Relaxed structures: TiSi

One point defect at a time was put into TiSi: Ti vacancy; Si interstitial; Ti interstitial. The perfect cell has 32 atoms. Its lattice was held, and the atoms relaxed.

A neutral Ti vacancy in TiSi (Pnma), 32-atom cell, relaxed in PBE (VASP):
31
Lattice="-6.5323 0 -5.0059 6.5323 0 -5.0059 0 -7.2947 -5.0059" pbc="T T T"
Si 0.282 -6.383 -11.783
Si 3.591 -6.383 -10.828
Si -2.931 -6.383 -10.728
Ti -1.141 -4.527 -10.685
Ti -5.371 -6.383 -9.381
Ti 1.152 -6.383 -9.37
Ti 1.159 -2.745 -9.386
Si 2.976 -4.585 -9.292
Si -3.451 -4.612 -9.229
Ti 4.413 -6.383 -8.161
Si -0.399 -4.614 -8.227
Si 6.264 -4.562 -8.24
Si -0.269 -0.909 -8.24
Ti 4.415 -2.766 -8.144
Ti -2.118 -2.705 -8.144
Ti 2.117 -4.587 -6.86
Ti -4.415 -0.884 -6.86
Si 0.242 -6.383 -6.77
Ti -4.444 -4.559 -6.849
Si 0.291 -2.763 -6.816
Si -6.241 -2.708 -6.816
Ti 2.089 -0.912 -6.849
Si -3.005 -2.722 -5.718
Si 3.527 -2.749 -5.718
Ti -1.141 -0.944 -5.679
Ti -1.148 -4.537 -5.623
Ti 5.384 -0.934 -5.623
Ti 1.159 -2.726 -4.381
Si 2.976 -0.886 -4.286
Si -3.451 -0.859 -4.223
Si -0.399 -0.857 -3.221

A neutral Si interstitial in TiSi (Pnma), 32-atom cell, relaxed in PBE (VASP):
33
Lattice="-6.5323 0 -5.0059 6.5323 0 -5.0059 0 -7.2947 -5.0059" pbc="T T T"
Si 0.218 -6.422 -11.75
Si -2.983 -6.41 -10.751
Si 3.556 -6.355 -10.741
Ti -1.177 -4.559 -10.619
Ti 1.138 -6.365 -9.387
Ti -5.386 -6.342 -9.357
Ti 1.138 -2.753 -9.387
Si -3.556 -4.559 -9.31
Si 2.967 -4.559 -9.265
Si -0.212 -0.858 -8.26
Ti -2.07 -6.668 -8.221
Ti 4.398 -6.394 -8.175
Si -0.239 -4.559 -8.236
Ti 4.398 -2.725 -8.175
Ti -2.07 -2.45 -8.221
Si 6.194 -4.559 -8.125
Si -2.383 -4.559 -7.263
Ti -4.679 -4.559 -6.856
Ti 2.125 -4.559 -6.872
Ti -4.409 -0.934 -6.882
Ti 2.123 -0.89 -6.882
Si 0.348 -6.425 -6.791
Si 0.348 -2.694 -6.791
Si -6.314 -2.697 -6.744
Si -2.976 -2.763 -5.735
Si 3.55 -2.709 -5.745
Ti -1.158 -0.954 -5.643
Ti 5.375 -0.869 -5.643
Ti -0.89 -4.559 -5.484
Ti 1.147 -2.776 -4.351
Si -3.626 -0.949 -4.317
Si 2.906 -0.875 -4.317
Si -0.212 -0.965 -3.254

A neutral Ti interstitial in TiSi (Pnma), 32-atom cell, relaxed in PBE (VASP):
33
Lattice="-6.5323 0 -5.0059 6.5323 0 -5.0059 0 -7.2947 -5.0059" pbc="T T T"
Si 0.323 -6.43 -11.742
Si -2.88 -6.418 -10.66
Si 3.549 -6.416 -10.743
Ti -1.095 -4.559 -10.676
Ti -5.276 -6.683 -9.309
Ti 1.201 -6.363 -9.323
Si 3.042 -4.559 -9.34
Ti 1.201 -2.755 -9.323
Ti -3.478 -4.559 -9.052
Si -0.344 -4.559 -8.29
Si 6.373 -4.559 -8.22
Si -0.269 -0.938 -8.178
Ti -2.024 -6.48 -8.101
Ti 4.496 -6.337 -8.135
Ti 4.496 -2.782 -8.135
Ti -2.024 -2.639 -8.101
Ti 2.483 -4.559 -7.022
Ti -4.366 -0.883 -6.851
Ti 2.166 -0.941 -6.851
Si 0.37 -6.337 -6.788
Si 0.37 -2.782 -6.788
Ti -4.464 -4.559 -6.698
Si -6.209 -2.689 -6.736
Ti -1.345 -4.559 -5.688
Si -2.983 -2.703 -5.737
Si 3.652 -2.701 -5.654
Ti -1.081 -0.958 -5.608
Ti 5.451 -0.866 -5.608
Si 0.967 -4.559 -5.261
Ti 1.256 -2.436 -4.303
Si -3.421 -0.99 -4.233
Si 3.111 -0.834 -4.233
Si -0.269 -0.886 -3.172
